Relaxed structures: Nb2AsP

Films of Nb2AsP with (100) faces were cut to different thicknesses. Each has the bulk's composition, and bare surfaces. Indices refer to the conventional cell of the ordered crystal (Imm2). On the tetragonal axes of the simpler crystal in which P and As aren't told apart, (100) is of the type {100}. The in-plane lattice was held at the bulk's, and all atoms relaxed.

The (100) surface of Nb2AsP (Imm2), 5.0 Å film, relaxed in PBEsol (VASP):
12
Lattice="11.4458 0 0 0 3.4028 0 0 0 16.3545" pbc="T T F"
As 1.807 0 6.368
Nb 11.272 1.701 6.547
Nb 8.957 0 6.563
P 4.651 1.701 6.624
Nb 5.612 0 8.177
P 10.676 0 8.177
Nb 2.756 1.701 8.177
As 7.751 1.701 8.177
P 4.651 1.701 9.731
Nb 8.957 0 9.792
Nb 11.272 1.701 9.807
As 1.807 0 9.986

The (100) surface of Nb2AsP (Imm2), 6.7 Å film, relaxed in PBEsol (VASP):
16
Lattice="11.4458 0 0 0 3.4028 0 0 0 18.0318" pbc="T T F"
As 1.725 0 6.388
P 4.669 1.701 6.409
Nb 8.979 0 6.665
Nb 11.252 1.701 6.785
Nb 5.682 0 7.952
Nb 2.859 1.701 8.019
As 7.738 1.701 8.137
P 10.541 0 8.45
P 4.818 1.701 9.582
As 2.015 0 9.895
Nb 8.582 0 10.013
Nb 11.405 1.701 10.08
Nb 5.529 0 11.246
Nb 3.257 1.701 11.366
P 10.392 0 11.623
As 7.448 1.701 11.643

The (100) surface of Nb2AsP (Imm2), 8.4 Å film, relaxed in PBEsol (VASP):
20
Lattice="11.4458 0 0 0 3.4028 0 0 0 19.7091" pbc="T T F"
As 1.753 0 6.402
Nb 8.947 0 6.546
P 4.756 1.701 6.573
Nb 11.25 1.701 6.606
Nb 2.872 1.701 8.077
As 7.684 1.701 8.082
Nb 5.63 0 8.189
P 10.543 0 8.275
As 1.974 0 9.855
Nb 8.616 0 9.855
Nb 0.008 1.701 9.855
P 4.698 1.701 9.855
P 10.543 0 11.434
Nb 5.63 0 11.52
Nb 2.872 1.701 11.632
As 7.684 1.701 11.628
P 4.756 1.701 13.136
Nb 11.25 1.701 13.103
Nb 8.947 0 13.163
As 1.753 0 13.307

The (100) surface of Nb2AsP (Imm2), 10.1 Å film, relaxed in PBEsol (VASP):
24
Lattice="11.4458 0 0 0 3.4028 0 0 0 21.3863" pbc="T T F"
As 1.759 0 6.371
P 4.718 1.701 6.517
Nb 8.973 0 6.599
Nb 11.262 1.701 6.681
Nb 2.852 1.701 8.046
Nb 5.637 0 8.095
As 7.698 1.701 8.094
P 10.573 0 8.342
As 1.939 0 9.828
P 4.729 1.701 9.768
Nb 8.623 0 9.875
Nb 11.405 1.701 9.985
Nb 5.683 0 11.401
Nb 2.9 1.701 11.512
P 10.452 0 11.618
As 7.662 1.701 11.558
P 4.85 1.701 13.044
As 1.976 0 13.292
Nb 8.575 0 13.34
Nb 11.36 1.701 13.291
Nb 5.539 0 14.705
Nb 3.25 1.701 14.787
P 10.441 0 14.869
As 7.482 1.701 15.015
